Relaxed structures: ZnSe

Films of ZnSe with (10-10) faces were cut to different thicknesses. Each has the bulk's composition, and bare surfaces. The in-plane lattice was held at the bulk's, and all atoms relaxed.

The (10-10) surface of ZnSe (P63mc), 3.5 Å film, relaxed in PBE (GPAW):
4
Lattice="4.0434 0 0 0 6.6398 0 0 0 14.1698" pbc="T T F"
Se 2.022 2.356 6.243
Zn 0 3.489 6.932
Zn 2.022 0.17 7.238
Se 0 5.676 7.927

The (10-10) surface of ZnSe (P63mc), 7.0 Å film, relaxed in PBE (GPAW):
8
Lattice="4.0434 0 0 0 6.6398 0 0 0 17.6792" pbc="T T F"
Se 2.022 2.51 6.285
Zn 2.022 0.295 7.097
Zn 0 3.159 7.52
Se 0 5.727 7.723
Se 0 2.407 9.956
Zn 0 6.479 10.159
Zn 2.022 3.615 10.582
Se 2.022 5.83 11.394

The (10-10) surface of ZnSe (P63mc), 10.5 Å film, relaxed in PBE (GPAW):
12
Lattice="4.0434 0 0 0 6.6398 0 0 0 21.1886" pbc="T T F"
Se 2.022 2.555 6.299
Zn 2.022 0.334 7.079
Zn 0 3.187 7.549
Se 0 5.754 7.696
Se 0 2.44 9.958
Zn 0 6.586 10.07
Zn 2.022 3.266 11.118
Se 2.022 5.76 11.231
Se 2.022 2.434 13.493
Zn 2.022 6.507 13.64
Zn 0 3.654 14.109
Se 0 5.875 14.89

The (10-10) surface of ZnSe (P63mc), 14.0 Å film, relaxed in PBE (GPAW):
16
Lattice="4.0434 0 0 0 6.6398 0 0 0 24.698" pbc="T T F"
Se 2.022 2.576 6.306
Zn 2.022 0.352 7.075
Zn 0 3.2 7.561
Se 0 5.771 7.688
Se 0 2.461 9.97
Zn 0 6.614 10.054
Zn 2.022 3.277 11.145
Se 2.022 5.768 11.207
Se 2.022 2.448 13.491
Zn 2.022 6.597 13.553
Zn 0 3.294 14.644
Se 0 5.781 14.728
Se 0 2.451 17.01
Zn 0 6.52 17.137
Zn 2.022 3.672 17.623
Se 2.022 5.896 18.392
